Relaxed structures from a DFT study of Sn on Zn's site in ZnO (P63mc)

They can include metastable forms and reference structures, such as a clean host or a free molecule. Learned potentials proposed many of the starting structures, and made any amorphous part.

A periodic cell (O36SnZn35, charge +2), relaxed in r2SCAN:
72
Lattice="9.7064 0 0 4.8532 8.406 0 0 0 10.4233" pbc="T T T"
Zn 3.333 1.896 0.019
Zn 6.398 1.897 0.018
Zn 8.036 4.737 0.018
Zn 11.4 4.737 0.018
Zn 6.503 7.391 0.018
Zn 12.933 7.392 0.019
Zn 9.717 7.477 0.005
O 3.221 1.863 1.97
O 6.486 1.862 1.97
O 9.711 1.868 1.957
O 4.854 4.668 1.953
O 8.096 4.656 1.972
O 11.316 4.656 1.97
O 6.466 7.48 1.971
O 9.705 7.469 1.969
O 12.947 7.482 1.972
Zn 4.851 0.925 2.611
Zn 3.246 3.738 2.614
Zn 6.456 3.735 2.615
Zn 4.85 6.522 2.615
Zn 8.091 6.536 2.616
Zn 11.317 6.537 2.611
Zn 1.682 0.891 2.69
Zn 8.026 0.894 2.689
Zn 9.705 3.807 2.692
O 1.616 0.943 4.629
O 4.863 0.938 4.571
O 8.111 0.946 4.627
O 3.247 3.741 4.574
O 6.476 3.738 4.575
O 9.714 3.729 4.63
O 4.859 6.54 4.576
O 8.097 6.541 4.577
O 11.334 6.543 4.572
Zn 3.265 1.885 5.2
Zn 6.464 1.882 5.207
Zn 4.863 4.675 5.208
Zn 8.075 4.682 5.206
Zn 11.355 4.685 5.201
Zn 6.476 7.454 5.207
Zn 9.719 7.478 5.194
Zn 12.952 7.457 5.207
Zn 9.719 1.874 5.267
O 3.245 1.875 7.182
O 6.467 1.874 7.187
O 4.856 4.668 7.184
O 8.077 4.67 7.187
O 11.34 4.671 7.183
O 6.469 7.458 7.188
O 9.709 7.47 7.168
O 12.948 7.46 7.187
O 9.711 1.867 7.295
Zn 1.664 0.906 7.713
Zn 8.05 0.907 7.718
Zn 9.71 3.786 7.707
Zn 4.854 0.921 7.779
Zn 3.247 3.738 7.8
Zn 6.46 3.736 7.803
Zn 4.853 6.524 7.801
Zn 8.098 6.54 7.779
Zn 11.317 6.54 7.781
O 1.63 0.933 9.793
O 4.864 0.92 9.763
O 8.098 0.936 9.794
O 3.234 3.732 9.787
O 6.493 3.732 9.788
O 9.714 3.745 9.791
O 4.863 6.555 9.787
O 8.112 6.55 9.763
O 11.32 6.552 9.765
Sn 9.72 1.871 10.4
Zn 4.865 4.675 10.41

A periodic cell (O36SnZn35), relaxed in r2SCAN:
72
Lattice="9.7064 0 0 4.8532 8.406 0 0 0 10.4233" pbc="T T T"
Zn 3.293 1.887 0.003
Zn 6.422 1.882 0.001
Sn 9.709 1.869 0.001
Zn 8.057 4.707 0.005
Zn 11.372 4.709 0.003
Zn 6.488 7.424 0.005
Zn 12.932 7.421 0.001
O 3.232 1.863 1.968
O 6.472 1.861 1.966
O 4.852 4.668 1.951
O 8.09 4.663 1.971
O 11.321 4.663 1.969
O 6.469 7.473 1.969
O 9.704 7.465 1.959
O 12.941 7.473 1.966
O 9.708 1.864 2.084
Zn 4.849 0.92 2.598
Zn 3.24 3.735 2.597
Zn 6.459 3.733 2.597
Zn 4.848 6.527 2.597
Zn 8.089 6.534 2.6
Zn 11.315 6.535 2.597
Zn 1.667 0.9 2.665
Zn 8.034 0.9 2.662
Zn 9.704 3.789 2.668
O 1.634 0.936 4.616
O 4.86 0.934 4.562
O 8.088 0.937 4.614
O 3.25 3.745 4.563
O 6.473 3.746 4.563
O 9.715 3.752 4.621
O 4.862 6.539 4.562
O 8.099 6.546 4.566
O 11.329 6.547 4.563
Zn 3.265 1.888 5.195
Zn 6.461 1.888 5.193
Zn 9.716 1.875 5.203
Zn 4.863 4.68 5.205
Zn 8.077 4.688 5.198
Zn 11.356 4.689 5.196
Zn 6.479 7.459 5.196
Zn 9.716 7.478 5.198
Zn 12.953 7.459 5.193
O 3.242 1.875 7.167
O 6.445 1.874 7.166
O 9.696 1.865 7.201
O 4.847 4.667 7.176
O 8.063 4.673 7.171
O 11.335 4.674 7.169
O 12.936 7.448 7.164
O 6.46 7.45 7.168
O 9.697 7.465 7.17
Zn 1.636 0.914 7.716
Zn 8.048 0.911 7.713
Zn 9.698 3.764 7.715
Zn 4.842 0.922 7.798
Zn 3.232 3.733 7.805
Zn 6.455 3.731 7.807
Zn 4.843 6.528 7.805
Zn 8.081 6.535 7.801
Zn 11.311 6.536 7.8
O 1.686 0.9 9.734
O 8.024 0.896 9.729
O 9.713 3.812 9.731
O 4.854 0.924 9.77
O 3.24 3.736 9.782
O 6.479 3.733 9.782
O 4.857 6.543 9.782
O 8.097 6.542 9.775
O 11.318 6.543 9.772
Zn 4.862 4.674 10.403
Zn 9.71 7.473 10.411

A periodic cell (O36SnZn35, charge +1, atomic moments summing to 0.7 μB), relaxed in r2SCAN:
72
Lattice="9.7064 0 0 4.8532 8.406 0 0 0 10.4233" pbc="T T T"
Zn 3.322 1.895 0.019
Zn 6.423 1.895 0.017
Zn 8.057 4.723 0.021
Zn 11.395 4.723 0.018
Zn 6.506 7.407 0.02
Zn 12.946 7.408 0.018
Zn 9.728 7.479 0.01
O 3.233 1.864 1.977
O 6.482 1.864 1.976
O 9.713 1.865 2.017
O 4.857 4.668 1.961
O 8.097 4.661 1.98
O 11.325 4.661 1.977
O 6.472 7.474 1.978
O 9.71 7.467 1.976
O 12.95 7.476 1.976
Zn 4.856 0.924 2.615
Zn 3.247 3.736 2.615
Zn 6.463 3.735 2.616
Zn 4.854 6.524 2.617
Zn 8.095 6.535 2.618
Zn 11.324 6.535 2.614
Zn 1.677 0.896 2.679
Zn 8.034 0.897 2.678
Zn 9.71 3.796 2.683
O 1.633 0.943 4.625
O 4.871 0.94 4.577
O 8.108 0.944 4.623
O 3.257 3.746 4.578
O 6.484 3.746 4.579
O 9.723 3.741 4.63
O 4.871 6.543 4.579
O 8.107 6.547 4.58
O 11.341 6.547 4.577
Zn 3.272 1.889 5.208
Zn 6.473 1.889 5.209
Zn 9.725 1.876 5.245
Zn 4.872 4.68 5.214
Zn 8.087 4.688 5.211
Zn 11.363 4.689 5.21
Zn 6.488 7.461 5.21
Zn 9.727 7.481 5.203
Zn 12.962 7.462 5.208
O 3.252 1.873 7.184
O 6.463 1.873 7.185
O 4.857 4.666 7.187
O 8.077 4.671 7.188
O 11.343 4.673 7.186
O 6.473 7.452 7.186
O 9.71 7.466 7.176
O 12.948 7.453 7.184
O 9.71 1.864 7.255
Zn 1.658 0.908 7.724
Zn 8.055 0.908 7.726
Zn 9.709 3.773 7.723
Zn 4.856 0.919 7.801
Zn 3.245 3.734 7.813
Zn 6.464 3.734 7.815
Zn 4.854 6.524 7.811
Zn 8.098 6.536 7.803
Zn 11.32 6.538 7.803
O 1.674 0.914 9.77
O 4.871 0.925 9.777
O 8.069 0.916 9.77
O 3.248 3.737 9.791
O 6.495 3.738 9.792
O 9.723 3.787 9.769
O 4.871 6.549 9.79
O 8.118 6.549 9.78
O 11.33 6.55 9.779
Sn 9.725 1.874 10.411
Zn 4.873 4.676 10.415

A periodic cell (O70SnZn69, charge +2), relaxed in r2SCAN:
140
Lattice="9.7064 5.604 -5.2116 3.2355 11.208 5.2116 11.3242 -2.802 5.2116" pbc="T T T"
O 9.701 7.469 -3.271
O 8.102 4.678 -3.25
O 11.314 4.685 -3.238
Zn 6.472 3.728 -2.61
Zn 9.71 3.727 -2.586
Zn 8.014 6.493 -2.547
Zn 11.386 6.503 -2.539
O 1.629 0.926 -0.627
O 6.472 3.739 -0.639
O 9.705 3.748 -0.619
O 12.931 3.744 -0.627
O 16.155 3.725 -0.647
O 8.095 6.541 -0.616
O 14.56 6.55 -0.629
O 11.325 6.55 -0.606
O 9.718 9.333 -0.605
O 12.952 9.345 -0.613
O 11.337 12.133 -0.63
Zn 3.341 1.9 0.018
Zn 6.486 1.875 -0.002
Zn 9.698 1.881 0
Zn 12.954 1.881 -0.003
Zn 4.871 4.678 -0.002
Zn 8.083 4.663 0.018
Zn 11.323 4.671 0.021
Zn 14.542 4.685 -0.01
Zn 17.684 4.697 0.009
Zn 6.463 7.469 0.018
Zn 9.706 7.471 0.036
Zn 12.957 7.488 0.031
Zn 16.165 7.49 0.013
Zn 8.091 10.271 0.022
Zn 11.347 10.277 0.031
Zn 14.568 10.277 0.039
Zn 12.953 13.054 0.013
O 4.834 -0.923 1.977
O 3.215 1.876 1.97
O 6.457 1.877 1.975
O 9.689 1.881 1.992
O 12.961 1.882 1.988
O 16.195 1.877 1.966
O 1.615 4.646 1.97
O 4.844 4.663 1.969
O 8.075 4.669 1.985
O 11.323 4.674 1.99
O 14.571 4.679 1.966
O 17.809 4.676 1.963
O 6.464 7.459 1.985
O 9.703 7.47 1.998
O 12.947 7.48 2
O 16.189 7.476 1.989
O 19.422 7.453 1.973
O 8.092 10.27 1.99
O 11.334 10.274 2.001
O 14.561 10.274 2.014
O 17.792 10.265 1.992
O 9.721 13.081 1.965
O 12.952 13.082 1.989
O 16.169 13.075 1.993
Zn 11.325 0.994 2.503
Zn 4.854 0.939 2.609
Zn 8.065 0.946 2.597
Zn 14.584 0.947 2.591
Zn 3.249 3.742 2.636
Zn 6.459 3.741 2.62
Zn 16.171 3.739 2.602
Zn 9.696 3.759 2.607
Zn 12.952 3.762 2.595
Zn 4.854 6.523 2.62
Zn 8.084 6.534 2.614
Zn 11.328 6.545 2.614
Zn 14.566 6.543 2.608
Zn 17.79 6.543 2.627
Zn 6.487 9.318 2.608
Zn 9.715 9.339 2.614
Zn 12.946 9.342 2.645
Zn 16.175 9.341 2.639
Zn 19.406 9.343 2.612
Zn 8.118 12.137 2.594
Zn 11.332 12.144 2.608
Zn 14.56 12.139 2.64
Zn 17.789 12.136 2.606
Zn 16.178 14.934 2.612
Zn 21.032 6.607 2.674
O 9.692 -1.877 4.581
O 8.095 0.933 4.583
O 11.325 0.945 4.586
O 14.555 0.929 4.574
O 6.471 3.741 4.594
O 16.181 3.734 4.573
O 9.708 3.759 4.584
O 12.943 3.752 4.574
O 4.86 6.533 4.594
O 8.093 6.54 4.59
O 11.331 6.545 4.591
O 14.569 6.537 4.586
O 17.806 6.53 4.593
O 3.239 9.343 4.581
O 6.492 9.328 4.585
O 9.716 9.342 4.592
O 12.956 9.348 4.636
O 16.177 9.34 4.631
O 19.417 9.325 4.585
O 8.104 12.133 4.572
O 11.328 12.149 4.586
O 14.56 12.14 4.632
O 17.79 12.137 4.586
O 21.012 12.126 4.564
Sn 11.323 -0.941 5.167
Zn 9.632 1.948 5.232
Zn 13.025 1.942 5.23
Zn 8.075 4.688 5.226
Zn 11.328 4.688 5.214
Zn 14.575 4.678 5.21
Zn 6.48 7.45 5.227
Zn 9.708 7.472 5.207
Zn 12.951 7.463 5.204
Zn 16.186 7.457 5.211
Zn 4.884 10.168 5.232
Zn 21.037 10.249 5.201
Zn 8.106 10.266 5.214
Zn 11.321 10.286 5.205
Zn 14.568 10.277 5.248
Zn 17.814 10.276 5.209
Zn 22.618 12.964 5.219
Zn 19.402 13.067 5.2
O 11.326 4.646 7.189
O 14.562 4.652 7.187
O 12.941 7.449 7.198
O 16.182 7.449 7.202
O 9.698 7.467 7.187
O 11.304 10.284 7.199
O 17.817 10.282 7.199
O 14.564 10.275 7.299
Zn 12.892 9.31 7.71
Zn 16.232 9.307 7.717
Zn 12.948 3.731 7.82
Zn 11.304 6.516 7.794
Zn 14.56 6.511 7.807
Zn 9.678 9.332 7.795

A periodic cell (O70SnZn69, charge +1, atomic moments summing to 0.7 μB), relaxed in r2SCAN:
140
Lattice="9.7064 5.604 -5.2116 3.2355 11.208 5.2116 11.3242 -2.802 5.2116" pbc="T T T"
O 8.097 4.673 -3.244
O 11.318 4.677 -3.237
O 9.707 7.47 -3.205
Zn 6.47 3.729 -2.609
Zn 9.709 3.728 -2.589
Zn 8.03 6.501 -2.551
Zn 11.381 6.501 -2.536
O 1.655 0.911 -0.649
O 6.472 3.737 -0.636
O 9.705 3.746 -0.621
O 12.931 3.739 -0.63
O 16.153 3.726 -0.645
O 8.09 6.538 -0.608
O 11.329 6.543 -0.596
O 14.559 6.544 -0.63
O 9.714 9.341 -0.596
O 12.948 9.342 -0.615
O 11.331 12.135 -0.631
Zn 3.321 1.889 0.018
Zn 6.486 1.873 -0.002
Zn 9.7 1.879 -0.005
Zn 12.953 1.876 -0.005
Zn 4.867 4.676 -0.003
Zn 8.084 4.662 0.018
Zn 11.324 4.666 0.022
Zn 14.542 4.678 -0.009
Zn 17.703 4.689 0.008
Zn 6.462 7.47 0.017
Zn 9.707 7.471 0.027
Zn 12.957 7.483 0.028
Zn 16.166 7.483 0.009
Zn 8.085 10.274 0.022
Zn 11.343 10.279 0.028
Zn 14.564 10.274 0.032
Zn 12.949 13.057 0.008
O 4.838 -0.932 1.973
O 3.224 1.868 1.978
O 6.462 1.871 1.975
O 9.691 1.874 1.98
O 12.959 1.878 1.979
O 16.188 1.872 1.968
O 1.615 4.656 1.977
O 4.845 4.663 1.972
O 8.076 4.667 1.986
O 11.321 4.668 1.992
O 14.567 4.673 1.968
O 17.804 4.67 1.97
O 6.462 7.462 1.986
O 9.702 7.469 1.994
O 12.947 7.475 1.998
O 16.187 7.473 1.986
O 19.418 7.46 1.976
O 8.085 10.271 1.992
O 11.329 10.276 1.998
O 14.558 10.272 2.008
O 17.788 10.266 1.986
O 9.714 13.078 1.967
O 12.949 13.08 1.984
O 16.17 13.07 1.986
Zn 11.326 0.976 2.512
Zn 4.859 0.929 2.607
Zn 8.073 0.938 2.597
Zn 14.575 0.942 2.597
Zn 3.244 3.738 2.627
Zn 6.46 3.735 2.616
Zn 9.695 3.745 2.606
Zn 16.171 3.735 2.603
Zn 12.949 3.752 2.6
Zn 4.849 6.525 2.617
Zn 8.083 6.534 2.61
Zn 11.326 6.54 2.61
Zn 14.566 6.538 2.605
Zn 17.792 6.538 2.623
Zn 6.474 9.324 2.607
Zn 9.71 9.339 2.61
Zn 12.94 9.339 2.634
Zn 16.175 9.337 2.631
Zn 19.403 9.344 2.609
Zn 8.107 12.14 2.6
Zn 11.328 12.147 2.605
Zn 14.558 12.138 2.632
Zn 17.79 12.135 2.603
Zn 16.179 14.93 2.609
Zn 21.03 6.602 2.675
O 9.663 -1.895 4.561
O 8.088 0.932 4.582
O 14.558 0.931 4.579
O 11.326 0.977 4.563
O 6.467 3.738 4.592
O 16.179 3.734 4.576
O 9.699 3.753 4.584
O 12.945 3.754 4.578
O 4.856 6.53 4.592
O 8.09 6.537 4.586
O 11.326 6.54 4.587
O 14.567 6.538 4.581
O 17.803 6.53 4.591
O 3.234 9.336 4.58
O 6.482 9.324 4.584
O 9.71 9.339 4.587
O 12.949 9.344 4.618
O 16.178 9.34 4.615
O 19.413 9.328 4.582
O 8.106 12.134 4.578
O 11.328 12.148 4.581
O 14.56 12.141 4.616
O 17.792 12.139 4.58
O 21.012 12.124 4.566
Sn 11.32 -0.937 5.191
Zn 9.647 1.927 5.226
Zn 13.005 1.93 5.228
Zn 8.074 4.683 5.22
Zn 11.321 4.679 5.208
Zn 14.572 4.68 5.21
Zn 6.477 7.451 5.222
Zn 9.706 7.471 5.206
Zn 12.948 7.462 5.199
Zn 16.183 7.46 5.206
Zn 4.874 10.19 5.225
Zn 8.096 10.265 5.209
Zn 11.319 10.284 5.199
Zn 14.564 10.275 5.227
Zn 17.809 10.278 5.206
Zn 21.032 10.252 5.202
Zn 22.621 12.984 5.218
Zn 19.404 13.069 5.202
O 11.321 4.651 7.185
O 14.561 4.658 7.187
O 12.939 7.449 7.186
O 9.699 7.466 7.185
O 16.177 7.454 7.19
O 11.303 10.281 7.186
O 17.813 10.282 7.19
O 14.557 10.271 7.251
Zn 12.895 9.312 7.72
Zn 16.216 9.319 7.724
Zn 12.944 3.738 7.818
Zn 11.308 6.52 7.796
Zn 14.557 6.521 7.807
Zn 9.685 9.331 7.797

A periodic cell (O36SnZn35, charge +2), relaxed in HSE06:
72
Lattice="9.7064 0 0 4.8532 8.406 0 0 0 10.4233" pbc="T T T"
Zn 3.326 1.899 0.02
Zn 6.399 1.899 0.018
Zn 8.032 4.73 0.019
Zn 11.398 4.731 0.02
Zn 6.495 7.39 0.018
Zn 12.935 7.391 0.018
Zn 9.715 7.475 0.008
O 9.71 1.868 1.937
O 3.228 1.866 1.971
O 6.484 1.866 1.97
O 4.856 4.668 1.954
O 8.097 4.66 1.97
O 11.321 4.66 1.971
O 6.469 7.48 1.97
O 9.709 7.47 1.973
O 12.95 7.48 1.971
Zn 4.856 0.926 2.613
Zn 3.249 3.74 2.614
Zn 6.461 3.741 2.614
Zn 4.855 6.522 2.614
Zn 8.095 6.539 2.614
Zn 11.322 6.54 2.613
Zn 1.686 0.893 2.674
Zn 8.025 0.894 2.675
Zn 9.708 3.81 2.675
O 1.615 0.941 4.616
O 4.861 0.937 4.577
O 8.105 0.942 4.616
O 3.244 3.739 4.578
O 6.476 3.74 4.577
O 9.713 3.728 4.617
O 4.861 6.538 4.578
O 8.095 6.54 4.577
O 11.332 6.54 4.577
Zn 3.26 1.883 5.205
Zn 6.462 1.883 5.205
Zn 4.861 4.672 5.208
Zn 8.076 4.681 5.205
Zn 11.351 4.682 5.205
Zn 6.476 7.454 5.205
Zn 9.714 7.474 5.198
Zn 12.952 7.454 5.205
Zn 9.714 1.87 5.251
O 3.248 1.873 7.189
O 6.467 1.873 7.189
O 4.857 4.669 7.188
O 8.083 4.674 7.19
O 11.337 4.674 7.19
O 6.474 7.46 7.19
O 9.71 7.471 7.176
O 12.947 7.461 7.189
O 9.711 1.867 7.283
Zn 1.662 0.909 7.706
Zn 8.053 0.91 7.707
Zn 9.71 3.782 7.705
Zn 4.857 0.922 7.79
Zn 3.247 3.739 7.802
Zn 6.465 3.74 7.802
Zn 4.857 6.526 7.802
Zn 8.101 6.542 7.789
Zn 11.319 6.543 7.79
O 1.621 0.936 9.796
O 4.861 0.924 9.778
O 8.102 0.939 9.795
O 3.231 3.732 9.79
O 6.489 3.733 9.79
O 9.713 3.736 9.796
O 8.107 6.547 9.778
O 11.322 6.548 9.778
O 4.861 6.551 9.79
Sn 9.716 1.869 10.392
Zn 4.861 4.672 10.408

A periodic cell (O36SnZn35, charge +1, net moment 1 μB), relaxed in HSE06:
72
Lattice="9.7064 0 0 4.8532 8.406 0 0 0 10.4233" pbc="T T T"
Zn 3.306 1.889 0.017
Zn 6.426 1.888 0.016
Zn 8.056 4.712 0.017
Zn 11.383 4.712 0.017
Zn 6.495 7.415 0.017
Zn 12.943 7.415 0.016
Zn 9.719 7.474 0.006
O 3.241 1.866 1.98
O 6.484 1.866 1.979
O 9.718 1.87 2.01
O 4.863 4.671 1.967
O 8.102 4.668 1.98
O 11.331 4.668 1.979
O 6.481 7.476 1.98
O 9.716 7.472 1.976
O 12.952 7.476 1.979
Zn 4.862 0.927 2.614
Zn 3.251 3.739 2.612
Zn 6.473 3.739 2.613
Zn 4.862 6.53 2.613
Zn 8.103 6.54 2.615
Zn 11.328 6.54 2.614
Zn 1.679 0.902 2.669
Zn 8.045 0.903 2.668
Zn 9.715 3.797 2.671
O 1.631 0.936 4.62
O 4.865 0.935 4.58
O 8.1 0.937 4.618
O 3.252 3.741 4.579
O 6.479 3.742 4.58
O 9.719 3.741 4.621
O 4.866 6.537 4.58
O 8.102 6.542 4.581
O 11.335 6.542 4.58
Zn 3.265 1.884 5.208
Zn 6.468 1.884 5.209
Zn 9.719 1.872 5.226
Zn 4.866 4.674 5.216
Zn 8.083 4.683 5.209
Zn 11.356 4.683 5.209
Zn 6.483 7.456 5.209
Zn 9.72 7.476 5.208
Zn 12.957 7.457 5.208
O 3.255 1.875 7.185
O 6.469 1.875 7.185
O 9.715 1.868 7.233
O 4.863 4.67 7.192
O 8.086 4.676 7.186
O 11.345 4.676 7.186
O 6.48 7.459 7.186
O 9.715 7.472 7.183
O 12.952 7.459 7.185
Zn 1.658 0.915 7.725
Zn 8.066 0.915 7.727
Zn 9.715 3.772 7.724
Zn 4.861 0.926 7.806
Zn 3.249 3.738 7.813
Zn 6.474 3.738 7.814
Zn 4.861 6.531 7.813
Zn 8.103 6.54 7.807
Zn 11.327 6.541 7.807
O 1.652 0.921 9.774
O 4.864 0.928 9.788
O 8.079 0.923 9.775
O 3.244 3.735 9.797
O 6.487 3.735 9.798
O 9.718 3.764 9.774
O 4.865 6.543 9.797
O 8.105 6.543 9.79
O 11.33 6.543 9.789
Sn 9.72 1.869 10.413
Zn 4.866 4.672 10.418

A periodic cell (O36SnZn35), relaxed in HSE06:
72
Lattice="9.7064 0 0 4.8532 8.406 0 0 0 10.4233" pbc="T T T"
Zn 3.277 1.882 0
Sn 9.7 1.864 0.007
Zn 8.06 4.696 0.001
Zn 11.358 4.698 0
Zn 6.479 7.433 0.001
O 3.241 1.865 1.971
O 6.471 1.864 1.971
O 4.857 4.671 1.961
O 8.093 4.673 1.973
O 11.327 4.673 1.972
O 6.478 7.471 1.973
O 9.708 7.47 1.963
O 12.941 7.471 1.971
O 9.713 1.869 2.101
Zn 4.854 0.924 2.597
Zn 3.241 3.736 2.594
Zn 6.469 3.735 2.593
Zn 4.854 6.534 2.594
Zn 8.096 6.539 2.599
Zn 11.319 6.54 2.596
Zn 1.668 0.905 2.655
Zn 8.044 0.906 2.652
Zn 9.709 3.79 2.657
O 1.633 0.928 4.614
O 4.855 0.93 4.566
O 8.078 0.929 4.611
O 3.245 3.742 4.565
O 6.467 3.742 4.565
O 9.709 3.755 4.615
O 4.856 6.533 4.565
O 8.094 6.541 4.569
O 11.322 6.542 4.566
Zn 3.257 1.883 5.194
Zn 6.456 1.882 5.193
Zn 9.71 1.871 5.183
Zn 4.857 4.673 5.206
Zn 8.072 4.682 5.197
Zn 11.348 4.683 5.195
Zn 6.473 7.454 5.196
Zn 9.71 7.474 5.201
Zn 12.946 7.454 5.192
O 3.249 1.878 7.165
O 6.451 1.878 7.163
O 9.703 1.868 7.176
O 4.853 4.67 7.179
O 8.069 4.678 7.167
O 11.34 4.678 7.165
O 6.468 7.453 7.167
O 9.704 7.47 7.175
O 12.941 7.451 7.162
Zn 1.638 0.92 7.714
Zn 8.059 0.918 7.713
Zn 9.704 3.763 7.714
Zn 4.849 0.928 7.804
Zn 3.236 3.737 7.807
Zn 6.465 3.735 7.808
Zn 4.849 6.534 7.807
Zn 8.088 6.538 7.807
Zn 11.318 6.539 7.805
O 1.678 0.9 9.728
O 8.02 0.893 9.724
O 9.709 3.806 9.726
O 4.849 0.926 9.78
O 3.239 3.737 9.787
O 6.47 3.735 9.787
O 4.853 6.535 9.787
O 8.088 6.537 9.784
O 11.318 6.537 9.781
Zn 6.427 1.877 10.422
Zn 4.856 4.67 10.409
Zn 12.931 7.429 10.422
Zn 9.706 7.47 10.41

A periodic cell (O36SnZn35, charge +2), relaxed in DD-RSH-CAM:
72
Lattice="9.7064 0 0 4.8532 8.406 0 0 0 10.4233" pbc="T T T"
Zn 3.322 1.898 0.018
Zn 6.402 1.899 0.017
Zn 8.033 4.726 0.017
Zn 11.396 4.728 0.019
Zn 6.493 7.393 0.017
Zn 12.936 7.393 0.017
Zn 9.714 7.475 0.006
O 9.71 1.868 1.924
O 3.229 1.865 1.971
O 6.484 1.866 1.97
O 4.856 4.668 1.956
O 8.098 4.661 1.971
O 11.321 4.662 1.971
O 6.471 7.48 1.97
O 9.71 7.471 1.973
O 12.949 7.48 1.971
Zn 4.857 0.926 2.614
Zn 3.249 3.741 2.613
Zn 6.463 3.741 2.613
Zn 4.856 6.524 2.613
Zn 8.097 6.54 2.614
Zn 11.322 6.54 2.614
Zn 1.685 0.895 2.669
Zn 8.026 0.895 2.67
Zn 9.709 3.809 2.67
O 1.615 0.941 4.613
O 4.86 0.937 4.579
O 8.104 0.941 4.613
O 3.243 3.739 4.579
O 6.476 3.739 4.579
O 9.713 3.728 4.614
O 4.861 6.538 4.579
O 8.094 6.539 4.578
O 11.332 6.54 4.578
Zn 3.259 1.882 5.205
Zn 6.462 1.883 5.205
Zn 9.713 1.87 5.245
Zn 4.86 4.672 5.208
Zn 8.077 4.681 5.205
Zn 11.35 4.681 5.205
Zn 6.476 7.454 5.205
Zn 9.713 7.474 5.199
Zn 12.952 7.454 5.205
O 3.247 1.871 7.191
O 6.468 1.872 7.191
O 4.857 4.669 7.191
O 8.085 4.673 7.191
O 11.335 4.674 7.191
O 6.475 7.463 7.191
O 9.71 7.471 7.179
O 12.947 7.463 7.191
O 9.711 1.868 7.277
Zn 1.659 0.911 7.707
Zn 8.056 0.912 7.707
Zn 9.71 3.779 7.705
Zn 4.857 0.924 7.792
Zn 3.247 3.739 7.801
Zn 6.467 3.74 7.801
Zn 4.857 6.528 7.801
Zn 8.1 6.542 7.791
Zn 11.32 6.542 7.792
O 1.612 0.942 9.8
O 4.861 0.926 9.783
O 8.11 0.943 9.8
O 3.231 3.732 9.793
O 6.488 3.732 9.793
O 9.713 3.726 9.801
O 8.104 6.545 9.783
O 11.323 6.546 9.783
O 4.861 6.551 9.793
Sn 9.715 1.869 10.392
Zn 4.86 4.672 10.409

A periodic cell (O36SnZn35, charge +1, net moment 1 μB), relaxed in DD-RSH-CAM:
72
Lattice="9.7064 0 0 4.8532 8.406 0 0 0 10.4233" pbc="T T T"
Zn 3.308 1.89 0.016
Zn 6.421 1.889 0.015
Zn 8.053 4.714 0.017
Zn 11.385 4.714 0.016
Zn 6.495 7.411 0.016
Zn 12.94 7.411 0.016
Zn 9.718 7.474 0.007
O 3.241 1.867 1.98
O 6.487 1.867 1.98
O 9.718 1.87 1.997
O 4.864 4.671 1.968
O 8.104 4.668 1.98
O 11.331 4.668 1.98
O 6.481 7.478 1.98
O 9.717 7.472 1.978
O 12.954 7.478 1.98
Zn 4.863 0.928 2.613
Zn 3.253 3.74 2.612
Zn 6.473 3.74 2.612
Zn 4.863 6.529 2.612
Zn 8.104 6.541 2.614
Zn 11.329 6.541 2.613
Zn 1.682 0.903 2.669
Zn 8.044 0.903 2.668
Zn 9.717 3.8 2.669
O 1.629 0.936 4.619
O 4.865 0.934 4.582
O 8.101 0.937 4.617
O 3.25 3.74 4.582
O 6.48 3.74 4.582
O 9.718 3.738 4.619
O 4.865 6.537 4.582
O 8.102 6.541 4.582
O 11.334 6.541 4.582
Zn 3.263 1.881 5.208
Zn 6.467 1.881 5.208
Zn 9.718 1.871 5.226
Zn 4.865 4.673 5.212
Zn 8.084 4.681 5.209
Zn 11.354 4.681 5.209
Zn 6.482 7.456 5.209
Zn 9.719 7.475 5.208
Zn 12.955 7.456 5.208
O 3.254 1.875 7.188
O 6.471 1.875 7.188
O 9.716 1.869 7.234
O 4.863 4.671 7.191
O 8.088 4.676 7.189
O 11.344 4.675 7.188
O 6.48 7.462 7.189
O 9.716 7.472 7.188
O 12.953 7.461 7.188
Zn 1.656 0.918 7.722
Zn 8.069 0.917 7.723
Zn 9.716 3.77 7.722
Zn 4.862 0.929 7.803
Zn 3.251 3.74 7.81
Zn 6.474 3.74 7.81
Zn 4.862 6.531 7.81
Zn 8.103 6.541 7.803
Zn 11.329 6.541 7.803
O 1.641 0.927 9.78
O 4.864 0.926 9.787
O 8.088 0.928 9.781
O 3.243 3.735 9.797
O 6.487 3.735 9.797
O 9.717 3.752 9.781
O 4.864 6.544 9.797
O 8.106 6.543 9.789
O 11.327 6.543 9.788
Sn 9.718 1.87 10.422
Zn 4.865 4.671 10.417
